Relaxed structures: ZnHfN2

In ZnHfN2, one N atom in 16 was replaced by C or S. All runs used one cell of 32 atoms, in which the atoms and the lattice relaxed.

ZnHfN2 (I-42d), relaxed in r2SCAN+rVV10:
{"group": "I-42d", "cell": {"a": 4.684, "c": 9.713}, "sites": [["Hf", "4b", 0, 0, 0.5], ["N", "8d", 0.2475, 0.25, 0.625], ["Zn", "4a", 0, 0, 0]]}

C substituting for N in ZnHfN2 (I-42d), 1 in 16, spin-polarized, relaxed in r2SCAN:
32
Lattice="4.6528 -4.7403 0.0041 4.6528 4.7403 0.0041 -4.6445 0 9.7868" pbc="T T T"
Hf 2.326 2.377 0.016
N 3.479 -3.551 1.217
N 1.154 -1.228 1.203
N 5.845 -1.129 1.2
N 3.458 1.17 1.23
Zn 4.691 -2.327 2.409
Hf 2.291 -0.048 2.405
Hf 7.004 0.003 2.459
Zn 4.632 2.337 2.469
N 3.469 -1.168 3.66
N 5.819 1.153 3.677
C 1.166 1.272 3.673
N 3.516 3.572 3.69
Zn 2.353 -2.403 4.881
Hf 0.041 -0.048 4.941
Hf 4.634 0.003 4.894
Zn 2.295 2.413 4.941
N 1.179 -1.228 6.143
N -1.125 1.17 6.115
N 3.506 1.189 6.133
N 1.14 3.611 6.15
Hf 0.007 2.377 7.33
Hf 0.009 -2.389 7.356
Zn -2.312 0.013 7.358
Zn 2.338 -0.005 7.356
N 1.169 1.203 8.544
N 1.172 -3.537 8.592
N -1.156 -1.21 8.566
N 3.497 -1.212 8.57
Zn 0 0.013 9.774
Zn 4.655 -0.005 9.784
Hf 2.331 2.351 9.78

C substituting for N in ZnHfN2 (I-42d), 1 in 16, spin-polarized, relaxed in PBEsol:
32
Lattice="4.6225 -4.7138 0.0005 4.6225 4.7138 0.0005 -4.6219 0 9.7734" pbc="T T T"
Hf 6.934 -2.345 0.016
N 3.472 -3.526 1.215
N 1.136 -1.223 1.195
N 5.8 -1.123 1.203
N 3.452 1.168 1.215
Zn 4.672 -2.327 2.42
Hf 2.295 -0.052 2.39
Hf 6.956 0.015 2.451
Zn 4.598 2.334 2.456
N 3.46 -1.172 3.656
C 1.156 1.22 3.665
N 5.778 1.167 3.666
N 3.474 3.541 3.675
Zn 2.337 -2.379 4.875
Hf 0.017 -0.052 4.941
Hf 4.6 0.015 4.881
Zn 2.262 2.387 4.911
N 1.176 -1.223 6.136
N -1.14 1.168 6.116
N 3.462 1.188 6.116
N 1.134 3.591 6.128
Hf 0.002 -2.375 7.344
Zn -2.305 0.013 7.349
Zn 2.313 -0.003 7.339
Hf 0 2.368 7.316
N 1.154 1.19 8.527
N 1.158 -3.524 8.577
N -1.155 -1.195 8.552
N 3.467 -1.193 8.553
Zn -0.005 0.013 9.755
Zn 4.622 -0.003 9.766
Hf 2.31 2.338 9.761

C substituting for N in ZnHfN2 (I-42d), 1 in 16, spin-polarized, relaxed in r2SCAN+rVV10:
32
Lattice="4.6335 -4.7239 0.0058 4.6335 4.7239 0.0058 -4.6218 0 9.7732" pbc="T T T"
Hf 2.316 2.368 0.017
N 3.468 -3.537 1.216
N 1.142 -1.223 1.203
N 5.817 -1.124 1.2
N 3.447 1.165 1.231
Zn 4.667 -2.32 2.408
Hf 2.279 -0.047 2.404
Hf 6.978 0.002 2.459
Zn 4.614 2.327 2.467
N 3.453 -1.169 3.655
N 5.796 1.151 3.674
C 1.163 1.279 3.669
N 3.506 3.555 3.688
Zn 2.345 -2.397 4.876
Hf 0.047 -0.047 4.933
Hf 4.614 0.002 4.889
Zn 2.292 2.404 4.935
N 1.184 -1.223 6.134
N -1.121 1.165 6.106
N 3.491 1.186 6.127
N 1.142 3.6 6.143
Hf 0.014 -2.381 7.347
Zn -2.299 0.013 7.349
Zn 2.332 -0.005 7.348
Hf 0.009 2.368 7.32
N 1.167 1.195 8.533
N 1.171 -3.529 8.583
N -1.148 -1.202 8.555
N 3.485 -1.204 8.561
Zn 0.002 0.013 9.762
Zn 4.639 -0.005 9.774
Hf 2.323 2.343 9.769

S substituting for N in ZnHfN2 (I-42d), 1 in 16, relaxed in r2SCAN:
32
Lattice="4.7431 -4.7834 0.0065 4.7431 4.7834 0.0065 -4.7297 0 9.7781" pbc="T T T"
Hf 2.399 2.401 0.021
N 3.505 -3.607 1.182
N 1.188 -1.251 1.172
N 5.971 -1.148 1.195
N 3.587 1.182 1.183
Zn 4.557 -2.202 2.194
Hf 2.484 -0.125 2.267
Hf 7.13 0.002 2.453
Zn 4.75 2.374 2.455
N 3.543 -1.164 3.673
N 5.934 1.152 3.677
S 1.191 1.369 3.671
N 3.582 3.619 3.675
Zn 2.375 -2.41 4.893
Hf 4.738 0.002 4.902
Hf -0.102 -0.125 5.075
Zn 2.567 2.581 5.154
N 1.194 -1.251 6.169
N -1.205 1.182 6.158
N 3.619 1.177 6.166
N 1.154 3.636 6.153
Zn 2.385 -0.023 7.348
Hf -0.018 2.401 7.32
Hf 0.042 -2.44 7.389
Zn -2.373 -0.012 7.406
N 1.169 1.208 8.495
N 1.226 -3.575 8.631
N -1.174 -1.258 8.56
N 3.569 -1.221 8.566
Zn 0.025 -0.012 9.713
Hf 2.353 2.343 9.737
Zn 0.01 4.761 9.778

S substituting for N in ZnHfN2 (I-42d), 1 in 16, relaxed in PBEsol:
32
Lattice="4.7137 -4.7589 0.0093 4.7137 4.7589 0.0093 -4.6945 0 9.735" pbc="T T T"
Hf 2.385 2.387 0.026
N 3.492 -3.586 1.177
N 1.167 -1.248 1.169
N 5.927 -1.138 1.193
N 3.569 1.172 1.187
Zn 4.523 -2.185 2.186
Hf 2.454 -0.123 2.267
Hf 7.09 0.002 2.448
Zn 4.72 2.354 2.449
N 3.515 -1.165 3.662
N 5.899 1.152 3.666
S 1.186 1.389 3.656
N 3.57 3.594 3.66
Zn 2.365 -2.405 4.873
Hf 4.708 0.002 4.884
Hf -0.083 -0.123 5.046
Zn 2.562 2.574 5.137
N 1.204 -1.248 6.144
N -1.198 1.172 6.126
N 3.593 1.173 6.145
N 1.158 3.621 6.129
Zn 2.376 -0.024 7.32
Hf -0.013 2.387 7.287
Hf 0.05 -2.429 7.36
Zn -2.352 -0.012 7.373
N -1.162 -1.243 8.524
N 3.552 -1.209 8.533
N 1.165 1.193 8.459
N 1.225 -3.566 8.598
Zn 0.029 -0.012 9.674
Hf 2.341 2.33 9.697
Zn 0.014 4.735 9.737

S substituting for N in ZnHfN2 (I-42d), 1 in 16, relaxed in r2SCAN+rVV10:
32
Lattice="4.7239 -4.7687 0.0075 4.7239 4.7687 0.0075 -4.7084 0 9.7563" pbc="T T T"
Hf 2.391 2.394 0.024
N 3.496 -3.596 1.178
N 1.176 -1.249 1.17
N 5.943 -1.142 1.194
N 3.578 1.178 1.183
Zn 4.537 -2.194 2.189
Hf 2.47 -0.125 2.264
Hf 7.103 0.002 2.45
Zn 4.731 2.364 2.452
N 3.526 -1.165 3.667
N 5.911 1.154 3.671
S 1.187 1.373 3.663
N 3.571 3.604 3.667
Zn 2.367 -2.404 4.882
Hf 4.719 0.002 4.891
Hf -0.096 -0.125 5.063
Zn 2.561 2.574 5.145
N -1.204 1.178 6.143
N 1.155 3.627 6.14
N 1.197 -1.249 6.157
N 3.602 1.173 6.156
Zn 2.377 -0.023 7.333
Hf -0.017 2.394 7.303
Hf 0.045 -2.434 7.374
Zn -2.361 -0.012 7.391
N -1.167 -1.251 8.541
N 3.556 -1.212 8.549
N 1.164 1.2 8.475
N 1.225 -3.569 8.615
Zn 0.026 -0.012 9.692
Hf 2.344 2.335 9.716
Zn 0.012 4.746 9.757
